LaYGa2O6 (P-3m1)

LaYGa2O6 was modelled from LaYSc2O6 (P-3m1; itself made from YScO3 by substitution) by replacing Sc by Lu, then replacing Lu by Ga.

VASP relaxed the cell in PBE, with PBE PAW potentials (O, Ga_d, Y_sv, La), a 520 eV cutoff, Gaussian smearing of 0.02 eV, at least 30 steps in each loop of a response to a field. That geometry also served for the hybrid HSE06@PBE (GPAW). A copy was also relaxed with the machine-learned potential SevenNet-0.

Computing times, on virtual CPUs of a shared server
Method | k-points | One run
PBE (VASP) | 8×8×2 | not given
r2SCAN (VASP) | 8×8×2 | not given
HSE06@PBE (GPAW) | 5×5×1 | 2.5 min on 2 CPUs
SevenNet-0 | n/a | under 1 s on 1 CPU
One run is the wall time to compute the 10-atom cell from scratch, at fixed geometry with those k-points, plus any analysis of its bands, orbitals and charges, which differs between methods.

A machine-learned potential finds that this structure, once disturbed, distorts and gains at least 5 meV per atom.

data_LaYGa2O6
_symmetry_space_group_name_H-M 'P-3m1'
_symmetry_Int_Tables_number 164
_cell_length_a 3.696
_cell_length_b 3.696
_cell_length_c 11.484
_cell_angle_alpha 90
_cell_angle_beta 90
_cell_angle_gamma 120
loop_
_atom_site_label
_atom_site_fract_x
_atom_site_fract_y
_atom_site_fract_z
O1 0.3333 0.6667 0.4056
O2 0.3333 0.6667 0.0793
O3 0 0 0.2395
Ga1 0.3333 0.6667 0.2415
Y1 0 0 0
La1 0 0 0.5

At 0 K, PBE finds no imaginary vibration at the zone centre, though SevenNet-0 finds it unstable, with imaginary vibration in a supercell of 40 atoms (down to 79i cm⁻¹).

Property | Method and value
Band gap (eV) | PBE gives 2.51, HSE06@PBE gives 4.02
Formation energy (eV/atom) | PBE gives −2.654, SevenNet-0 gives −2.682
Volume per atom (Å³) | PBE gives 13.59, SevenNet-0 gives 13.59
Mean static permittivity | PBE gives 23.7
Bulk modulus (GPa) | PBE gives 146, SevenNet-0 gives 152
Harmonic-mean electron mass (m_e) | PBE gives 0.371

In PBE the gap is indirect; the valence edge is mainly O p; the conduction edge is mainly Ga s and O s.